Relaxed structures: ZrN

The amount of Hf in ZrN was varied, by putting it in place of one Zr atom in cells of 36, 16 and 8 atoms. In each cell the atoms and the lattice relaxed.

Hf substituting for Zr in ZrN (P63/mmc), 5.56% Hf, relaxed in r2SCAN (VASP):
{"group": "R3m", "cell": {"a": 9.549, "c": 16.462}, "sites": [["Hf", "3a", 0, 0, 0.361], ["N", "9b", 0.2191, 0.1095, 0.2784], ["N", "9b", 0.2192, 0.1096, 0.4437], ["N", "9b", 0.222, 0.111, 0.7778], ["N", "9b", 0.2221, 0.1111, 0.611], ["N", "9b", 0.2222, 0.4443, 0.6112], ["N", "9b", 0.2222, 0.4443, 0.7779], ["Zr", "3a", 0, 0, 0.028], ["Zr", "3a", 0, 0, 0.6944], ["Zr", "9b", 0.1108, 0.5554, 0.861], ["Zr", "9b", 0.1108, 0.5554, 0.5279], ["Zr", "9b", 0.111, 0.5555, 0.1944], ["Zr", "18c", 0.0001, 0.3336, 0.0278]]}

Hf substituting for Zr in ZrN (P63/mmc), 12.5% Hf, relaxed in r2SCAN (VASP):
{"group": "Fmm2", "cell": {"a": 6.36, "b": 10.96, "c": 11.017}, "sites": [["Hf", "4a", 0, 0, 0.9582], ["N", "8c", 0, 0.1238, 0.1229], ["N", "8c", 0, 0.1251, 0.6251], ["N", "16e", 0.2466, 0.1242, 0.876], ["Zr", "4a", 0, 0, 0.4584], ["Zr", "8b", 0.25, 0.25, 0.0418], ["Zr", "8c", 0, 0.2495, 0.2917], ["Zr", "8d", 0.2497, 0, 0.7082]]}

Hf substituting for Zr in ZrN (P63/mmc), 25% Hf, relaxed in r2SCAN (VASP) (doubtful):
8
Lattice="3.1729 0 0 -1.5865 2.7478 0 0 0 10.9472" pbc="T T T"
N 0 0 0.008
Zr 0 1.832 1.379
N 0 0 2.771
Hf 1.586 0.916 4.105
N 0 0 5.44
Zr 0 1.832 6.831
N 0 0 8.202
Zr 1.586 0.916 9.579

Hf substituting for Zr in ZrN (P63/mmc), 25% Hf, relaxed in LAK (VASP):
8
Lattice="3.2004 0 0 -1.6002 2.7716 0 0 0 11.0403" pbc="T T T"
N 0 0 0.008
Zr 0 1.848 1.391
N 0 0 2.798
Hf 1.6 0.924 4.14
N 0 0 5.482
Zr 0 1.848 6.889
N 0 0 8.272
Zr 1.6 0.924 9.66

Hf substituting for Zr in ZrN (P63/mmc), 25% Hf, relaxed in PBE (CP2K):
8
Lattice="3.1759 0 0 -1.588 2.7504 0 0 0 10.967" pbc="T T T"
N 0 0 0.008
Zr 0 1.834 1.38
N 0 0 2.777
Hf 1.588 0.917 4.113
N 0 0 5.448
Zr 0 1.834 6.845
N 0 0 8.217
Zr 1.588 0.917 9.596
